Zr8Zn2GaPd (P422)

Zr8Zn2GaPd was derived from Zr4CuGa (I422) by replacing 50% of the Ga by Pd in an ordered pattern, then replacing Cu by Zn.

Method
Structure relaxed by r2SCAN in the program VASP. Relaxed separately: PBEsol (VASP) and the machine-learned potential PET-OMat-S.

Computing times, on virtual CPUs of a shared Intel Xeon server
Method | k-points | One run
r2SCAN (VASP) | 7×5×5 | not given
r2SCAN (GPAW) | 7×5×5 | 9.7 min on 8 CPUs
PBEsol (VASP) | 7×5×5 | not given
PET-OMat-S | n/a | under 1 s on 1 CPU
One run is the wall time to compute the 12-atom cell from scratch, at fixed geometry with those k-points, plus any analysis of its bands, orbitals and charges, which differs between methods.

The density of states is a broadened average over interpolated bands, and can be 20% or more from the value at the Fermi level itself.

Properties
Formation energy (eV/atom): r2SCAN gives −0.341, PBEsol gives −0.327, PET-OMat-S gives −0.313
Volume per atom (Å³): r2SCAN gives 20.14, PBEsol gives 19.48, PET-OMat-S gives 20.22
Bulk modulus (GPa): PET-OMat-S gives 97
Density of states within 0.4 eV of E_F (states/eV per atom): r2SCAN gives 1.14, PBEsol gives 1.19

It has no band gap in r2SCAN, and the states at the Fermi level are mainly Zr d.

Stability
At 0 K, PET-OMat-S finds no imaginary vibration in a supercell of 24 atoms.

Structure
The crystal is tetragonal, P422 (No. 89), with a = 6.840 Å, c = 5.165 Å. Its sites are Zn 1a (0, 0, 0), 1d (1/2, 1/2, 1/2); Pd 1b (0, 0, 1/2); Ga 1c (1/2, 1/2, 0); Zr 8p (0.154, 0.347, 0.245).